Crystal record: Si8C5Ge3 (Pm)

The starting structure is that of Si (Fd-3m), with 5/16 of the Si replaced by C and 3/16 of the Si replaced by Ge in one ordered arrangement.

VASP relaxed the cell in r2SCAN, with PBE PAW potentials (C, Si, Ge_d), a 520 eV cutoff, Gaussian smearing of 0.1 eV. A copy was also relaxed with PBEsol (VASP) and the machine-learned potential SevenNet-l3i5.

Computing times, on virtual CPUs of a shared server
Method | k-points | One run
r2SCAN (VASP) | 5×10×3 | not given
r2SCAN (GPAW) | 5×10×3 | 2.9 min on 8 CPUs
PBEsol (VASP) | 5×10×3 | not given
TPSS (VASP) | 5×10×3 | not given
SevenNet-l3i5 | n/a | 1 s on 1 CPU
One run is the wall time to compute the 16-atom cell from scratch, at fixed geometry with those k-points, plus any analysis of its bands, orbitals and charges, which differs between methods.

A machine-learned potential finds that this structure, once disturbed, distorts and gains at least 83 meV per atom. The density of states is a broadened average over interpolated bands, and can be 20% or more from the value at the Fermi level itself. The formation energy's elemental references include diamond-cubic C.

Monoclinic, Pm (No. 6), with a = 6.527 Å, b = 2.977 Å, c = 11.254 Å, β = 100.5°
C 1b (0.926, 1/2, 0.3027), 1a (0.683, 0, 0.0776), 1b (0.095, 1/2, 0.8542), 1b (0.769, 1/2, 0.5733), 1a (0.876, 0, 0.6290)
Si 1b (0.333, 1/2, 0.7756), 1a (0.154, 0, 0.5891), 1b (0.480, 1/2, 0.5993), 1a (0.072, 0, 0.3743), 1b (0.839, 1/2, 0.1342), 1a (0.933, 0, 0.8004), 1b (0.718, 1/2, 0.4020), 1a (0.425, 0, 0.1255)
Ge 1a (0.620, 0, 0.8926), 1a (0.427, 0, 0.3364), 1b (0.148, 1/2, 0.0339)

Property | r2SCAN | PBEsol | SevenNet-l3i5
Formation energy (eV/atom) | 0.402 | 0.342 | 0.255
Volume per atom (Å³) | 13.44 | 13.34 | 13.95
Bulk modulus (GPa) | n/a | n/a | 125
Density of states within 0.4 eV of E_F (states/eV per atom) | 0.17 | 0.19 | n/a

It has no band gap in r2SCAN. The tight-binding model GFN1-xTB has no result, as it failed a test of convergence.

At 0 K, SevenNet-l3i5 finds no imaginary vibration in a supercell of 32 atoms. In r2SCAN it is unstable against its elements.